Computed properties of CaBaH4 (P-6m2)

This crystal was built from SrPbH4 (P-6m2; itself made from SrH2 by substitution) by replacing Sr by Ca, then replacing Pb by Ba.

How was it computed?
The geometry is from LDA (GPAW, 550 eV cutoff) under symmetry constraints. Single-point runs followed with MS2 (VASP). Values from the machine-learned potential PET-MAD-S 1.6 and PBE+D3(BJ) (VASP) follow a separate relaxation.

Computing times, on virtual CPUs of a shared server
Method | k-points | One run
LDA (GPAW) | 12×12×8 | 98 s on 2 CPUs
PBE+D3(BJ) (VASP) | 12×12×8 | not given
MS2 (VASP) | 12×12×8 | not given
PET-MAD-S 1.6 | n/a | under 1 s on 1 CPU
One run is the wall time to compute the 6-atom cell from scratch, at fixed geometry with those k-points, plus any analysis of its bands, orbitals and charges, which differs between methods.

A machine-learned potential finds that this structure, once disturbed, distorts and gains at least 69 meV per atom.

Where are the atoms?
The crystal is hexagonal (P-6m2). Its primitive cell in extended XYZ format, in Å:
6
Lattice="4.084 0 0 -2.042 3.5369 0 0 0 5.5784" pbc="T T T"
H 2.042 1.179 0
H 0 2.358 2.789
H 0 0 4.077
H 0 0 1.502
Ca 2.042 1.179 2.789
Ba 0 2.358 0

What does the calculation predict?
Property | Method and value
Band gap (eV) | LDA gives 0.25, MS2 gives 1.05, PBE+D3(BJ) gives 0.56
Formation energy (eV/atom) | LDA gives −0.574, PET-MAD-S 1.6 gives −0.508, PBE+D3(BJ) gives −0.478
Volume per atom (Å³) | LDA gives 13.43, PET-MAD-S 1.6 gives 14.44, PBE+D3(BJ) gives 14.06
Harmonic-mean electron mass (m_e) | PBE+D3(BJ) gives 0.448
Harmonic-mean hole mass (m_e) | PBE+D3(BJ) gives 0.30

What is known of its stability?
At 0 K, PET-MAD-S 1.6 finds it unstable against strain.